Relaxed structures: MnCo

In MnCo, one Co atom in 16 was replaced by Cu or Pt. All runs used one cell of 32 atoms, in which the atoms and the lattice relaxed.

Cu substituting for Co in MnCo (Pm-3m), 1 in 16, spin-polarized, relaxed in r2SCAN (VASP):
{"group": "Fm-3m", "cell": {"a": 11.424}, "sites": [["Co", "4a", 0, 0, 0], ["Co", "8c", 0.25, 0.25, 0.25], ["Co", "24d", 0, 0.25, 0.25], ["Co", "24e", 0, 0, 0.2511], ["Cu", "4b", 0, 0, 0.5], ["Mn", "32f", 0.1246, 0.1246, 0.1246], ["Mn", "32f", 0.1276, 0.1276, 0.3724]]}

Cu substituting for Co in MnCo (Pm-3m), 1 in 16, spin-polarized, relaxed in PBEsol (VASP):
{"group": "Fm-3m", "cell": {"a": 11.255}, "sites": [["Co", "4a", 0, 0, 0], ["Co", "8c", 0.25, 0.25, 0.25], ["Co", "24d", 0, 0.25, 0.25], ["Co", "24e", 0, 0, 0.2501], ["Cu", "4b", 0, 0, 0.5], ["Mn", "32f", 0.1249, 0.1249, 0.1249], ["Mn", "32f", 0.126, 0.126, 0.374]]}

Pt substituting for Co in MnCo (Pm-3m), 1 in 16, spin-polarized, relaxed in r2SCAN (VASP):
{"group": "Fm-3m", "cell": {"a": 11.45}, "sites": [["Co", "4a", 0, 0, 0], ["Co", "8c", 0.25, 0.25, 0.25], ["Co", "24d", 0, 0.25, 0.25], ["Co", "24e", 0, 0, 0.2501], ["Mn", "32f", 0.1243, 0.1243, 0.1243], ["Mn", "32f", 0.1287, 0.1287, 0.3713], ["Pt", "4b", 0, 0, 0.5]]}

Pt substituting for Co in MnCo (Pm-3m), 1 in 16, spin-polarized, relaxed in PBEsol (VASP):
{"group": "Fm-3m", "cell": {"a": 11.314}, "sites": [["Co", "4a", 0, 0, 0], ["Co", "8c", 0.25, 0.25, 0.25], ["Co", "24d", 0, 0.25, 0.25], ["Co", "24e", 0, 0, 0.2499], ["Mn", "32f", 0.1243, 0.1243, 0.1243], ["Mn", "32f", 0.1286, 0.1286, 0.3714], ["Pt", "4b", 0, 0, 0.5]]}
